Relaxed structures: Ga2S2Se

Biaxial strain was applied to Ga2S2Se in the (001) plane. Positive strain is tensile. Indices refer to the conventional cell of the ordered crystal (Cc). The atoms and the rest of the lattice relaxed, so that the only stress is the imposed one.

Ga2S2Se (Cc), relaxed in HSE06 (our DFT code) (doubtful: two programs disagree under PBEsol):
{"group": "Cc", "cell": {"a": 11.448, "b": 6.683, "c": 7.227, "beta": 121.21}, "sites": [["Ga", "4a", 0.0002, 0.059, 0.0012], ["Ga", "4a", 0.3375, 0.104, 0.0041], ["S", "4a", 0.1358, 0.0745, 0.3779], ["S", "4a", 0.3009, 0.4065, 0.8602], ["Se", "4a", 0.4762, 0.0872, 0.3964]]}

Ga2S2Se (Cc), relaxed in PBEsol (our DFT code) (doubtful: two programs disagree under PBEsol):
{"group": "Cc", "cell": {"a": 11.228, "b": 6.563, "c": 7.162, "beta": 121.09}, "sites": [["Ga", "4a", 0.3369, 0.1034, 0.0022], ["Ga", "4a", 0.4997, 0.4386, 0.5011], ["S", "4a", 0.1365, 0.0871, 0.3807], ["S", "4a", 0.2943, 0.4128, 0.8593], ["Se", "4a", 0.4831, 0.0805, 0.3964]]}

Ga2S2Se (Cc), relaxed in LDA (GPAW):
{"group": "Cc", "cell": {"a": 11.084, "b": 6.467, "c": 7.119, "beta": 121.13}, "sites": [["Ga", "4a", 0.3372, 0.102, 0.0011], ["Ga", "4a", 0.4998, 0.4356, 0.5007], ["S", "4a", 0.1368, 0.0954, 0.3824], ["S", "4a", 0.2898, 0.4181, 0.8601], ["Se", "4a", 0.487, 0.0753, 0.3955]]}

Ga2S2Se (Cc), relaxed in rSCAN (GPAW):
{"group": "Cc", "cell": {"a": 11.367, "b": 6.628, "c": 7.216, "beta": 121.11}, "sites": [["Ga", "4a", 0.0003, 0.0613, 0.001], ["Ga", "4a", 0.3375, 0.1029, 0.0034], ["S", "4a", 0.1361, 0.0814, 0.3791], ["S", "4a", 0.2975, 0.4104, 0.8606], ["Se", "4a", 0.4792, 0.0833, 0.3957]]}

Ga2S2Se (Cc), -1% biaxial strain in the (001) plane, relaxed in HSE06 (our DFT code):
{"group": "Cc", "cell": {"a": 11.335, "b": 6.616, "c": 7.23, "beta": 120.9}, "sites": [["Ga", "4a", 0.0005, 0.0605, 0.0013], ["Ga", "4a", 0.3374, 0.1038, 0.0035], ["S", "4a", 0.1357, 0.0788, 0.3772], ["S", "4a", 0.2989, 0.4105, 0.8637], ["Se", "4a", 0.478, 0.0839, 0.3942]]}

Ga2S2Se (Cc), -1% biaxial strain in the (001) plane, relaxed in PBEsol (our DFT code):
{"group": "Cc", "cell": {"a": 11.116, "b": 6.497, "c": 7.164, "beta": 120.79}, "sites": [["Ga", "4a", 0, 0.0629, 0.0013], ["Ga", "4a", 0.3369, 0.1032, 0.0018], ["S", "4a", 0.1364, 0.0912, 0.38], ["S", "4a", 0.2924, 0.4166, 0.8624], ["Se", "4a", 0.4848, 0.0773, 0.3942]]}

Ga2S2Se (Cc), -1% biaxial strain in the (001) plane, relaxed in r2SCAN (our DFT code):
{"group": "Cc", "cell": {"a": 11.263, "b": 6.568, "c": 7.215, "beta": 120.79}, "sites": [["Ga", "4a", 0.0006, 0.0615, 0.0016], ["Ga", "4a", 0.3372, 0.1038, 0.0029], ["S", "4a", 0.1359, 0.0824, 0.3778], ["S", "4a", 0.2974, 0.4128, 0.8641], ["Se", "4a", 0.4795, 0.0817, 0.3934]]}

Ga2S2Se (Cc), -1% biaxial strain in the (001) plane, relaxed in LDA (GPAW):
{"group": "Cc", "cell": {"a": 10.973, "b": 6.402, "c": 7.121, "beta": 120.81}, "sites": [["Ga", "4a", 0.0002, 0.0658, 0.0013], ["Ga", "4a", 0.3372, 0.102, 0.0009], ["S", "4a", 0.1366, 0.0993, 0.3818], ["S", "4a", 0.288, 0.4215, 0.8624], ["Se", "4a", 0.4886, 0.0724, 0.3934]]}

Ga2S2Se (Cc), -1% biaxial strain in the (001) plane, relaxed in rSCAN (GPAW):
{"group": "Cc", "cell": {"a": 11.254, "b": 6.562, "c": 7.219, "beta": 120.8}, "sites": [["Ga", "4a", 0.1625, 0.3973, 0.497], ["Ga", "4a", 0.4994, 0.4372, 0.4987], ["S", "4a", 0.2044, 0.0859, 0.6364], ["S", "4a", 0.3641, 0.4145, 0.1216], ["Se", "4a", 0.019, 0.4198, 0.1065]]}

Ga2S2Se (Cc), -2% biaxial strain in the (001) plane, relaxed in HSE06 (our DFT code):
{"group": "Cc", "cell": {"a": 11.221, "b": 6.549, "c": 7.232, "beta": 120.58}, "sites": [["Ga", "4a", 0.0008, 0.062, 0.0014], ["Ga", "4a", 0.3374, 0.1036, 0.0031], ["S", "4a", 0.1356, 0.083, 0.3766], ["S", "4a", 0.297, 0.4143, 0.8668], ["Se", "4a", 0.4798, 0.0808, 0.392]]}

Ga2S2Se (Cc), -2% biaxial strain in the (001) plane, relaxed in PBEsol (our DFT code):
{"group": "Cc", "cell": {"a": 11.004, "b": 6.432, "c": 7.165, "beta": 120.48}, "sites": [["Ga", "4a", 0.0004, 0.0643, 0.0017], ["Ga", "4a", 0.3369, 0.1032, 0.0016], ["S", "4a", 0.1363, 0.0951, 0.3795], ["S", "4a", 0.2906, 0.4199, 0.8648], ["Se", "4a", 0.4865, 0.0743, 0.3922]]}

Ga2S2Se (Cc), -2% biaxial strain in the (001) plane, relaxed in r2SCAN (our DFT code):
{"group": "Cc", "cell": {"a": 11.149, "b": 6.501, "c": 7.216, "beta": 120.47}, "sites": [["Ga", "4a", 0.0009, 0.0629, 0.0019], ["Ga", "4a", 0.3372, 0.1036, 0.0026], ["S", "4a", 0.1358, 0.0863, 0.3772], ["S", "4a", 0.2956, 0.4163, 0.8667], ["Se", "4a", 0.4812, 0.0787, 0.3914]]}

Ga2S2Se (Cc), -2% biaxial strain in the (001) plane, relaxed in LDA (GPAW):
{"group": "Cc", "cell": {"a": 10.862, "b": 6.337, "c": 7.121, "beta": 120.48}, "sites": [["Ga", "4a", 0.0006, 0.0668, 0.0022], ["Ga", "4a", 0.3372, 0.102, 0.001], ["S", "4a", 0.1365, 0.1031, 0.3814], ["S", "4a", 0.2863, 0.4243, 0.8635], ["Se", "4a", 0.49, 0.0699, 0.3916]]}

Ga2S2Se (Cc), -2% biaxial strain in the (001) plane, relaxed in rSCAN (GPAW):
{"group": "Cc", "cell": {"a": 11.14, "b": 6.495, "c": 7.221, "beta": 120.47}, "sites": [["Ga", "4a", 0.0009, 0.0641, 0.0017], ["Ga", "4a", 0.3375, 0.1026, 0.0028], ["S", "4a", 0.1358, 0.0894, 0.3778], ["S", "4a", 0.2938, 0.4175, 0.866], ["Se", "4a", 0.4826, 0.0773, 0.3915]]}

Ga2S2Se (Cc), -3% biaxial strain in the (001) plane, relaxed in HSE06 (our DFT code) (doubtful: two programs disagree under PBEsol):
{"group": "Cc", "cell": {"a": 11.106, "b": 6.483, "c": 7.234, "beta": 120.26}, "sites": [["Ga", "4a", 0.1626, 0.3965, 0.4973], ["Ga", "4a", 0.4989, 0.4365, 0.4984], ["S", "4a", 0.2049, 0.0822, 0.6305], ["S", "4a", 0.3645, 0.4131, 0.1241], ["Se", "4a", 0.0185, 0.4223, 0.11]]}

Ga2S2Se (Cc), -3% biaxial strain in the (001) plane, relaxed in PBEsol (our DFT code) (doubtful: two programs disagree under PBEsol):
{"group": "Cc", "cell": {"a": 10.891, "b": 6.366, "c": 7.164, "beta": 120.12}, "sites": [["Ga", "4a", 0.0008, 0.0653, 0.0023], ["Ga", "4a", 0.3368, 0.1031, 0.0018], ["S", "4a", 0.1361, 0.0988, 0.3789], ["S", "4a", 0.2889, 0.4229, 0.8663], ["Se", "4a", 0.4879, 0.0718, 0.3905]]}

Ga2S2Se (Cc), -3% biaxial strain in the (001) plane, relaxed in r2SCAN (our DFT code) (doubtful: two programs disagree under PBEsol):
{"group": "Cc", "cell": {"a": 11.035, "b": 6.435, "c": 7.217, "beta": 120.14}, "sites": [["Ga", "4a", 0.0013, 0.0641, 0.0025], ["Ga", "4a", 0.3371, 0.1036, 0.0026], ["S", "4a", 0.1357, 0.09, 0.3767], ["S", "4a", 0.2939, 0.4194, 0.8686], ["Se", "4a", 0.4826, 0.0761, 0.3895]]}

Ga2S2Se (Cc), -3% biaxial strain in the (001) plane, relaxed in LDA (GPAW):
{"group": "Cc", "cell": {"a": 10.752, "b": 6.273, "c": 7.121, "beta": 120.13}, "sites": [["Ga", "4a", 0.0011, 0.0675, 0.0035], ["Ga", "4a", 0.3372, 0.1019, 0.0015], ["S", "4a", 0.1364, 0.1067, 0.3812], ["S", "4a", 0.2847, 0.4264, 0.8633], ["Se", "4a", 0.4912, 0.0679, 0.3902]]}

Ga2S2Se (Cc), -3% biaxial strain in the (001) plane, relaxed in rSCAN (GPAW):
{"group": "Cc", "cell": {"a": 11.026, "b": 6.429, "c": 7.221, "beta": 120.13}, "sites": [["Ga", "4a", 0.1625, 0.3974, 0.4972], ["Ga", "4a", 0.4987, 0.4347, 0.4976], ["S", "4a", 0.2079, 0.0794, 0.6323], ["S", "4a", 0.3643, 0.4069, 0.1227], ["Se", "4a", 0.016, 0.4253, 0.1103]]}

Ga2S2Se (Cc), -3% biaxial strain in the (001) plane, other dimensions held, relaxed in HSE06 (our DFT code):
{"group": "Cc", "cell": {"a": 11.106, "b": 6.483, "c": 7.169, "beta": 120.44}, "sites": [["Ga", "4a", 0.0007, 0.0637, 0.0018], ["Ga", "4a", 0.3371, 0.1039, 0.0019], ["S", "4a", 0.1361, 0.0877, 0.3782], ["S", "4a", 0.2945, 0.4178, 0.8664], ["Se", "4a", 0.4823, 0.0776, 0.3915]]}

Ga2S2Se (Cc), -3% biaxial strain in the (001) plane, other dimensions held, relaxed in PBEsol (our DFT code):
{"group": "Cc", "cell": {"a": 10.891, "b": 6.366, "c": 7.105, "beta": 120.33}, "sites": [["Ga", "4a", 0.0004, 0.0657, 0.0028], ["Ga", "4a", 0.3365, 0.1035, 0.0006], ["S", "4a", 0.1367, 0.0996, 0.3814], ["S", "4a", 0.2883, 0.4229, 0.8634], ["Se", "4a", 0.4887, 0.0717, 0.3916]]}

Ga2S2Se (Cc), -3% biaxial strain in the (001) plane, other dimensions held, relaxed in r2SCAN (our DFT code):
{"group": "Cc", "cell": {"a": 11.035, "b": 6.435, "c": 7.154, "beta": 120.34}, "sites": [["Ga", "4a", 0.0009, 0.0644, 0.0026], ["Ga", "4a", 0.3369, 0.1039, 0.0017], ["S", "4a", 0.1362, 0.0908, 0.3789], ["S", "4a", 0.2932, 0.4193, 0.8657], ["Se", "4a", 0.4834, 0.0761, 0.3909]]}

Ga2S2Se (Cc), -3% biaxial strain in the (001) plane, other dimensions held, relaxed in LDA (GPAW):
{"group": "Cc", "cell": {"a": 10.752, "b": 6.273, "c": 7.063, "beta": 120.37}, "sites": [["Ga", "4a", 0.0008, 0.0679, 0.0038], ["Ga", "4a", 0.3368, 0.1023, 0.0003], ["S", "4a", 0.137, 0.1077, 0.3839], ["S", "4a", 0.284, 0.4265, 0.8606], ["Se", "4a", 0.492, 0.0679, 0.3913]]}

Ga2S2Se (Cc), -3% biaxial strain in the (001) plane, other dimensions held, relaxed in rSCAN (GPAW):
{"group": "Cc", "cell": {"a": 11.026, "b": 6.429, "c": 7.158, "beta": 120.34}, "sites": [["Ga", "4a", 0.1628, 0.397, 0.4982], ["Ga", "4a", 0.4991, 0.4345, 0.4975], ["S", "4a", 0.2086, 0.0795, 0.6353], ["S", "4a", 0.3637, 0.406, 0.1203], ["Se", "4a", 0.0151, 0.4254, 0.109]]}
